Relaxed structures: YAuGe

Films of YAuGe with (11-20) faces were cut to different thicknesses. Each has the bulk's composition, and bare surfaces. The in-plane lattice was held at the bulk's, and all atoms relaxed.

The (11-20) surface of YAuGe (P63mc), 9.0 Å film, relaxed in PBE (GPAW):
24
Lattice="7.3419 0 0 0 7.7509 0 0 0 19.7125" pbc="T T F"
Ge 1.208 1.477 6.304
Ge 4.879 6.274 6.304
Au 5.785 0.983 6.516
Au 2.114 6.767 6.516
Y 3.266 3.856 6.692
Y 6.937 3.895 6.692
Ge 4.986 2.584 8.612
Ge 1.315 5.167 8.612
Y 3.482 0.011 8.745
Y 7.153 7.74 8.745
Au 1.697 2.489 8.81
Au 5.368 5.262 8.81
Au 5.368 1.387 10.902
Au 1.697 6.364 10.902
Y 3.482 3.887 10.967
Y 7.153 3.864 10.967
Ge 1.315 1.292 11.1
Ge 4.986 6.459 11.1
Y 6.937 0.02 13.02
Y 3.266 7.731 13.02
Au 2.114 2.892 13.196
Au 5.785 4.859 13.196
Ge 4.879 2.398 13.408
Ge 1.208 5.353 13.408
